Crystal record: Hf2Zr3Se7Te3 (Cm)

The starting structure is that of ZrSe2 (P-3m1), with 2/5 of the Zr replaced by Hf and 3/10 of the Se replaced by Te in one ordered arrangement.

Method
r2SCAN+D3(BJ): meta-GGA DFT (our DFT code), gave the structure
HSE06+D3(BJ): hybrid DFT (our DFT code), at the r2SCAN+D3(BJ) geometry
rVV10: plane-wave DFT (our DFT code), relaxed for itself
v2-sregTM: meta-GGA DFT (VASP), at the r2SCAN+D3(BJ) geometry

Computing times, on virtual CPUs of a shared AMD EPYC server
Method | k-points | One run
r2SCAN+D3(BJ) (our DFT code) | 7×3×7 | 2.1 min on 4 CPUs
r2SCAN+D3(BJ) (VASP) | 7×3×7 | not given
rVV10 (our DFT code) | 7×3×7 | 2.6 min on 2 CPUs
v2-sregTM (VASP) | 7×3×7 | not given
r2SCAN (our DFT code) | 7×3×7 | 3.9 min on 4 CPUs
HSE06+D3(BJ) (our DFT code) | 7×3×7 | 2.4 min on 16 CPUs
One run is the wall time to compute the 15-atom cell from scratch, at fixed geometry with those k-points, plus any analysis of its bands, orbitals and charges, which differs between methods.

Spin-orbit coupling is left out of the properties listed below, though the crystal holds Te. v2-sregTM is a simplified and regularised form of Tao and Mo's meta-GGA. v2-sregTM typically makes a semiconductor's gap 0.9 eV too narrow. The density of states is a broadened average over interpolated bands, and can be 20% or more from the value at the Fermi level itself.

Structure
Monoclinic, Cm (No. 8), with a = 23.597 Å, b = 3.837 Å, c = 9.269 Å, β = 103.3°
Se 2a (0.3831, 0, 0.476), 2a (0.0187, 0, 0.717), 2a (0.6190, 0, 0.528), 2a (0.5819, 0, 0.072), 2a (0.1795, 0, 0.883), 2a (0.7829, 0, 0.684), 2a (0.4183, 0, 0.923)
Zr 2a (0.0001, 0, 0.991), 2a (0.2006, 0, 0.611), 2a (0.8026, 0, 0.411)
Te 2a (0.9921, 0, 0.300), 2a (0.2093, 0, 0.305), 2a (0.8113, 0, 0.101)
Hf 2a (0.5994, 0, 0.799), 2a (0.4013, 0, 0.200)

Properties
Method | Band gap (eV) | Formation energy (eV/atom) | Volume per atom (Å³) | Density of states within 0.4 eV of E_F (states/eV per atom)
r2SCAN+D3(BJ) | 0.02 | −1.397 | 27.23 | n/a
HSE06+D3(BJ) | 0.26 | n/a | n/a | n/a
rVV10 | 0.00 | −1.143 | 27.69 | 0.24
v2-sregTM | 0.00 | n/a | n/a | 0.19